Relaxed structures: Hf2Mo2CN

In Hf2Mo2CN, one N atom in 4 was replaced by B, P or S. All runs used one cell of 24 atoms, in which the atoms and the lattice relaxed.

B substituting for N in Hf2Mo2CN (Cmmm), 1 in 4, relaxed in PBEsol (Quantum ESPRESSO):
{"group": "Immm", "cell": {"a": 6.967, "b": 7.645, "c": 12.562}, "sites": [["B", "2d", 0, 0.5, 0], ["C", "4i", 0, 0, 0.1239], ["C", "4i", 0, 0, 0.3718], ["Hf", "8l", 0, 0.2914, 0.1296], ["Hf", "8l", 0, 0.2941, 0.3764], ["Mo", "4e", 0.2018, 0, 0], ["Mo", "4f", 0.1979, 0, 0.5], ["Mo", "8m", 0.2012, 0, 0.2493], ["N", "2b", 0, 0.5, 0.5], ["N", "4j", 0, 0.5, 0.2525]]}

P substituting for N in Hf2Mo2CN (Cmmm), 1 in 4, relaxed in PBEsol (Quantum ESPRESSO):
{"group": "Immm", "cell": {"a": 7.031, "b": 7.765, "c": 12.615}, "sites": [["C", "4i", 0, 0, 0.1234], ["C", "4i", 0, 0, 0.3688], ["Hf", "8l", 0, 0.2833, 0.1368], ["Hf", "8l", 0, 0.2949, 0.3778], ["Mo", "4e", 0.2006, 0, 0], ["Mo", "4f", 0.1825, 0, 0.5], ["Mo", "8m", 0.201, 0, 0.2488], ["N", "2b", 0, 0.5, 0.5], ["N", "4j", 0, 0.5, 0.2545], ["P", "2d", 0, 0.5, 0]]}

S substituting for N in Hf2Mo2CN (Cmmm), 1 in 4, relaxed in PBEsol (Quantum ESPRESSO):
{"group": "Immm", "cell": {"a": 7.03, "b": 7.755, "c": 12.572}, "sites": [["C", "4i", 0, 0, 0.1239], ["C", "4i", 0, 0, 0.3696], ["Hf", "8l", 0, 0.2835, 0.1349], ["Hf", "8l", 0, 0.2952, 0.3771], ["Mo", "4e", 0.2006, 0, 0], ["Mo", "4f", 0.1828, 0, 0.5], ["Mo", "8m", 0.2007, 0, 0.2489], ["N", "2b", 0, 0.5, 0.5], ["N", "4j", 0, 0.5, 0.2531], ["S", "2d", 0, 0.5, 0]]}
